Relaxed structures: HfSi7C8

The amount of N in HfSi7C8 was varied, by putting it in place of one C atom (site 6 of 8) in cells of 64, 32 and 16 atoms. In each cell the atoms and the lattice relaxed.

HfSi7C8 (Pm), relaxed in PBEsol:
{"group": "Pm", "cell": {"a": 5.444, "b": 3.132, "c": 10.292, "beta": 90.43}, "sites": [["C", "1a", 0.0018, 0, 0.9954], ["C", "1a", 0.3082, 0, 0.2351], ["C", "1a", 0.6684, 0, 0.7553], ["C", "1a", 0.9958, 0, 0.4997], ["C", "1b", 0.1628, 0.5, 0.7527], ["C", "1b", 0.495, 0.5, 0.5208], ["C", "1b", 0.5034, 0.5, 0.9984], ["C", "1b", 0.8613, 0.5, 0.24], ["Hf", "1b", 0.5036, 0.5, 0.3127], ["Si", "1a", 0.0006, 0, 0.3096], ["Si", "1a", 0.3319, 0, 0.0558], ["Si", "1a", 0.6643, 0, 0.5709], ["Si", "1a", 0.9991, 0, 0.8129], ["Si", "1b", 0.1617, 0.5, 0.5668], ["Si", "1b", 0.5002, 0.5, 0.8123], ["Si", "1b", 0.8416, 0.5, 0.0576]]}

N substituting for C (site 6 of 8) in HfSi7C8 (Pm), 3.12% N, spin-polarized, relaxed in PBEsol:
64
Lattice="5.4419 6.2542 -0.0208 5.4419 -6.2542 -0.0208 -5.4026 0 -10.2647" pbc="T T T"
C -2.704 -1.568 -10.257
C 2.738 -1.559 -10.278
C 5.472 -0.001 -10.258
C 2.741 1.564 -10.274
C 0.03 -3.126 -10.237
C 0.022 0.012 -10.225
C -2.687 1.564 -10.235
C 0.022 3.115 -10.225
Si 0.041 -3.129 -8.367
Si -2.697 -1.571 -8.352
Si 2.745 -1.556 -8.373
Si 0.049 -0.02 -8.369
Si 5.482 0.002 -8.388
Si 2.755 1.564 -8.368
Si 0.049 3.147 -8.369
Si -2.719 1.564 -8.345
C 1.846 -3.125 -7.772
C 4.581 -1.576 -7.756
C -3.596 -0.002 -7.751
C 1.82 0.012 -7.768
C 4.588 1.564 -7.759
C 1.82 3.115 -7.768
C -0.861 -1.552 -7.735
N -0.844 1.564 -7.74
Si 1.854 -3.118 -5.867
Si 1.858 0.003 -5.863
Si 7.296 -0.009 -5.887
Si 1.858 3.124 -5.863
Si -0.86 -1.569 -5.82
Si 4.582 -1.559 -5.841
Si -0.856 1.564 -5.808
Si 4.587 1.564 -5.846
C 2.79 -4.691 -5.423
C 2.774 -1.56 -5.373
C 2.777 1.564 -5.378
C 2.774 4.687 -5.373
C 0.041 0.005 -5.16
C 5.488 0.001 -5.162
C 0.041 3.122 -5.16
C 0.046 -3.128 -5.141
Hf 2.708 -4.691 -3.259
Si 5.45 -3.134 -3.195
Hf 2.708 -1.565 -3.225
Si 0.009 0.007 -3.174
Si 5.454 0.001 -3.197
Hf 2.717 1.564 -3.233
Si 5.454 3.126 -3.197
Hf 2.708 4.692 -3.225
C 0.75 -1.563 -2.469
C 6.192 -1.564 -2.49
C 9.207 0.011 -2.453
C 0.765 1.564 -2.465
C 6.204 1.564 -2.491
C 3.765 -3.138 -2.432
C 3.77 0 -2.423
C 3.77 3.127 -2.423
Si 6.308 -4.691 -0.616
Si 3.636 -3.132 -0.598
Si 6.306 -1.564 -0.62
Si 3.633 -0.004 -0.594
Si 9.078 0.005 -0.618
Si 6.315 1.564 -0.625
Si 3.633 3.131 -0.594
Si 6.306 4.692 -0.62

N substituting for C (site 6 of 8) in HfSi7C8 (Pm), 6.25% N, relaxed in PBEsol:
32
Lattice="0 -6.2519 0 -5.4378 -3.1259 0.0214 0.0405 3.1259 -10.2678" pbc="T T T"
C -2.69 -4.689 -10.217
C 0.022 -3.139 -10.207
C -2.701 -1.563 -10.235
C 0.022 0.013 -10.207
Si -5.384 -6.228 -8.335
Si -2.727 -4.689 -8.33
Si -5.384 -3.15 -8.335
Si -2.689 -1.563 -8.339
C -3.605 -3.116 -7.73
C -0.861 -1.563 -7.719
C -3.605 -0.01 -7.73
N -0.837 1.563 -7.725
Si -3.578 -6.259 -5.825
Si -0.847 -4.689 -5.797
Si -3.578 -3.119 -5.825
Si -0.855 -1.563 -5.805
C -2.644 -4.689 -5.399
C -2.658 -1.563 -5.346
C -5.391 -6.256 -5.13
C -5.391 -3.122 -5.13
Hf -2.725 -4.689 -3.239
Si 0.009 -3.133 -3.169
Hf -2.734 -1.563 -3.199
Si 0.009 0.007 -3.169
C -4.682 -4.689 -2.459
C -4.688 -7.815 -2.424
C -1.679 -6.246 -2.401
C -1.679 -3.132 -2.401
Si -4.576 -7.815 -0.558
Si -1.81 -6.249 -0.575
Si -4.57 -4.689 -0.591
Si -1.81 -3.129 -0.575

N substituting for C (site 6 of 8) in HfSi7C8 (Pm), 12.5% N, relaxed in PBEsol:
16
Lattice="0 -3.1263 0 5.4345 0 -0.0188 -0.0356 0 10.2349" pbc="T T T"
C 2.699 -1.563 0.027
C 5.402 0 0.056
Si 2.667 -1.563 1.901
Si 0.028 0 1.907
N 4.559 -1.563 2.518
C 1.794 0 2.518
Si 4.554 -1.563 4.438
Si 1.835 0 4.424
C 2.767 -1.563 4.833
C 0.016 0 5.078
Hf 2.656 -1.563 6.993
Si 5.407 0 7.063
C 0.708 -1.563 7.792
C 3.715 0 7.815
Si 3.581 0 9.635
Si 0.822 -1.563 9.654
